Relaxed structures: Sn5Ge9

One point defect at a time was put into Sn5Ge9: Sn vacancy (site 2 of 5); Ge-on-Sn antisite (site 5 of 5). The perfect cell has 42 atoms. Its lattice was held, and the atoms relaxed.

Sn5Ge9 (Cm), relaxed in r2SCAN:
{"group": "Cm", "cell": {"a": 7.36, "b": 4.249, "c": 24.4, "beta": 95.77}, "sites": [["Ge", "2a", 0.0383, 0.5, 0.615], ["Ge", "2a", 0.1069, 0, 0.3208], ["Ge", "2a", 0.1753, 0.5, 0.0261], ["Ge", "2a", 0.209, 0.5, 0.1274], ["Ge", "2a", 0.2541, 0, 0.7619], ["Ge", "2a", 0.2878, 0, 0.8632], ["Ge", "2a", 0.3227, 0.5, 0.4679], ["Ge", "2a", 0.4647, 0.5, 0.8939], ["Ge", "2a", 0.4984, 0.5, 0.9955], ["Sn", "2a", 0.0748, 0.5, 0.7239], ["Sn", "2a", 0.1433, 0, 0.4298], ["Sn", "2a", 0.359, 0.5, 0.5768], ["Sn", "2a", 0.3884, 0, 0.1655], ["Sn", "2a", 0.4274, 0, 0.2825]]}

Sn5Ge9 (Cm), relaxed in PBEsol:
{"group": "Cm", "cell": {"a": 7.345, "b": 4.24, "c": 24.365, "beta": 95.77}, "sites": [["Ge", "2a", 0.0016, 0, 0.0044], ["Ge", "2a", 0.0353, 0, 0.1061], ["Ge", "2a", 0.1773, 0, 0.5322], ["Ge", "2a", 0.2121, 0.5, 0.1366], ["Ge", "2a", 0.2458, 0.5, 0.2381], ["Ge", "2a", 0.291, 0, 0.8725], ["Ge", "2a", 0.3248, 0, 0.974], ["Ge", "2a", 0.3932, 0.5, 0.6793], ["Ge", "2a", 0.4616, 0, 0.385], ["Sn", "2a", 0.0726, 0.5, 0.7177], ["Sn", "2a", 0.1116, 0.5, 0.8343], ["Sn", "2a", 0.1411, 0, 0.4233], ["Sn", "2a", 0.3568, 0.5, 0.5704], ["Sn", "2a", 0.4252, 0, 0.2762]]}

A neutral Sn vacancy (site 2 of 5) in Sn5Ge9 (Cm), 42-atom cell, relaxed in r2SCAN:
41
Lattice="0 7.3597 0 6.3737 3.6799 0 -2.1246 -1.2266 -24.2762" pbc="T T T"
Ge -0.002 2.452 -24.242
Ge -2.115 6.131 -24.242
Ge 2.127 6.142 -24.242
Ge -0.004 2.451 -21.746
Ge 2.125 6.141 -21.747
Ge 4.256 9.81 -21.747
Ge -0.001 0.002 -20.977
Ge 2.127 3.681 -20.988
Ge 4.25 7.358 -20.977
Ge -0.005 0.001 -18.494
Ge 2.126 3.681 -18.503
Ge 4.248 7.355 -18.494
Sn 2.123 1.227 -17.553
Sn -0.001 4.905 -17.553
Sn 4.246 4.905 -17.532
Ge 2.122 1.225 -14.889
Ge -0.002 4.905 -14.889
Ge 4.245 4.904 -14.854
Sn 0.008 2.458 -13.919
Sn 2.109 6.139 -13.918
Sn 4.246 9.797 -13.918
Ge -0.003 2.451 -11.254
Ge 2.117 6.133 -11.252
Ge 4.245 9.807 -11.252
Sn -0.027 0.01 -10.258
Sn 2.141 3.689 -10.262
Sn 4.244 7.332 -10.258
Ge -0.39 0.219 -7.58
Ge 2.508 3.901 -7.587
Ge 4.243 6.912 -7.58
Sn 2.12 1.227 -6.974
Sn -0.002 4.903 -6.974
Sn 4.259 4.912 -4.402
Sn 2.132 1.232 -4.123
Sn 0.009 4.91 -4.123
Ge -0.035 2.433 -3.217
Ge 4.258 2.508 -3.22
Ge 2.176 6.113 -3.22
Ge -0.019 2.442 -0.731
Ge 4.253 2.481 -0.734
Ge 2.151 6.122 -0.734

A neutral Sn vacancy (site 2 of 5) in Sn5Ge9 (Cm), 42-atom cell, relaxed in PBEsol:
41
Lattice="0 7.3446 0 6.3606 3.6723 0 -2.1202 -1.2241 -24.2417" pbc="T T T"
Ge -0.006 2.445 -21.738
Ge 2.119 6.129 -21.739
Ge 4.247 9.787 -21.739
Ge -0.002 0.001 -20.962
Ge 2.123 3.674 -20.979
Ge 4.24 7.342 -20.962
Ge -0.007 0.001 -18.471
Ge 2.123 3.674 -18.484
Ge 4.238 7.338 -18.471
Sn 2.118 1.225 -17.515
Sn 0 4.894 -17.515
Sn 4.236 4.894 -17.485
Ge 2.119 1.224 -14.845
Ge -0.001 4.895 -14.845
Ge 4.236 4.894 -14.801
Sn 0.011 2.455 -13.853
Sn 2.104 6.129 -13.852
Sn 4.24 9.774 -13.852
Ge 0.004 2.45 -11.183
Ge 2.109 6.124 -11.181
Ge 4.238 9.781 -11.181
Sn -0.027 0.012 -10.157
Sn 2.14 3.684 -10.16
Sn 4.238 7.316 -10.157
Ge -0.494 0.283 -7.474
Ge 2.603 3.951 -7.478
Ge 4.239 6.775 -7.474
Sn -0.003 4.897 -7.023
Sn 2.119 8.566 -7.023
Sn 4.249 4.901 -4.622
Sn 2.128 1.23 -4.16
Sn 0.009 4.9 -4.16
Ge -0.076 2.404 -3.268
Ge 4.25 2.55 -3.271
Ge 2.213 6.078 -3.271
Ge -0.021 2.436 -0.773
Ge 4.242 2.475 -0.777
Ge 2.144 6.109 -0.777
Ge 2.114 3.668 -0.003
Ge 0.011 7.34 -0.003
Ge 4.242 7.356 -0.003

A neutral Ge-on-Sn antisite (site 5 of 5) in Sn5Ge9 (Cm), 42-atom cell, relaxed in r2SCAN:
42
Lattice="0 7.3597 0 6.3737 3.6799 0 -2.1246 -1.2266 -24.2762" pbc="T T T"
Ge 0.006 2.457 -24.137
Ge 2.117 6.137 -24.137
Ge 4.249 9.805 -24.137
Ge 0.008 2.458 -21.662
Ge 2.117 6.138 -21.662
Ge 4.25 9.804 -21.662
Ge -0.018 0.011 -20.908
Ge 2.144 3.691 -20.908
Ge 4.25 7.338 -20.908
Ge -0.097 0.057 -18.437
Ge 2.224 3.737 -18.438
Ge 4.25 7.247 -18.437
Sn 2.125 1.227 -17.569
Sn 0.001 4.907 -17.569
Ge 4.25 4.907 -17.591
Ge 4.249 4.907 -15.087
Ge 2.125 1.227 -14.934
Ge 0 4.906 -14.934
Sn -0.022 2.441 -14.051
Sn 4.25 2.479 -14.052
Sn 2.147 6.121 -14.052
Ge -0.012 2.446 -11.397
Ge 4.25 2.468 -11.398
Ge 2.137 6.126 -11.398
Sn 2.118 3.676 -10.462
Sn 0.008 7.355 -10.462
Sn 4.249 7.369 -10.462
Ge 2.121 3.678 -7.807
Ge 0.004 7.356 -7.807
Ge 4.248 7.365 -7.807
Sn 2.123 1.227 -6.862
Sn -0.001 4.905 -6.862
Sn 4.25 4.907 -6.875
Sn 2.122 1.227 -4.014
Sn -0.001 4.904 -4.014
Sn 4.25 4.907 -4.022
Ge -0.002 2.452 -3.073
Ge 4.248 2.454 -3.086
Ge 2.125 6.132 -3.086
Ge -0.001 2.452 -0.602
Ge 4.248 2.454 -0.62
Ge 2.125 6.132 -0.62

A neutral Ge-on-Sn antisite (site 5 of 5) in Sn5Ge9 (Cm), 42-atom cell, relaxed in PBEsol:
42
Lattice="0 7.3446 0 6.3606 3.6723 0 -2.1202 -1.2241 -24.2417" pbc="T T T"
Ge 0.006 2.451 -24.106
Ge 2.112 6.125 -24.106
Ge 4.24 9.784 -24.106
Ge 0.008 2.453 -21.63
Ge 2.113 6.126 -21.63
Ge 4.241 9.784 -21.63
Ge -0.017 0.01 -20.882
Ge 2.138 3.683 -20.883
Ge 4.241 7.325 -20.882
Ge -0.096 0.057 -18.411
Ge 2.219 3.729 -18.412
Ge 4.241 7.233 -18.411
Ge 4.241 4.897 -17.567
Sn 2.121 1.225 -17.546
Sn 0.001 4.897 -17.546
Ge 4.241 4.897 -15.068
Ge 2.121 1.225 -14.913
Ge 0.001 4.897 -14.913
Sn -0.023 2.435 -14.029
Sn 4.241 2.475 -14.03
Sn 2.144 6.108 -14.03
Ge -0.013 2.441 -11.38
Ge 4.241 2.464 -11.382
Ge 2.134 6.113 -11.382
Sn 2.113 3.668 -10.443
Sn 0.009 7.339 -10.443
Sn 4.24 7.355 -10.443
Ge 2.116 3.67 -7.794
Ge 0.004 7.341 -7.794
Ge 4.239 7.35 -7.794
Sn 4.241 4.897 -6.863
Sn 2.118 1.225 -6.847
Sn 0 4.895 -6.847
Sn 2.117 1.225 -4.011
Sn -0.001 4.893 -4.011
Sn 4.242 4.897 -4.021
Ge -0.003 2.447 -3.068
Ge 4.239 2.449 -3.083
Ge 2.121 6.119 -3.083
Ge -0.002 2.447 -0.597
Ge 4.24 2.449 -0.617
Ge 2.12 6.119 -0.617
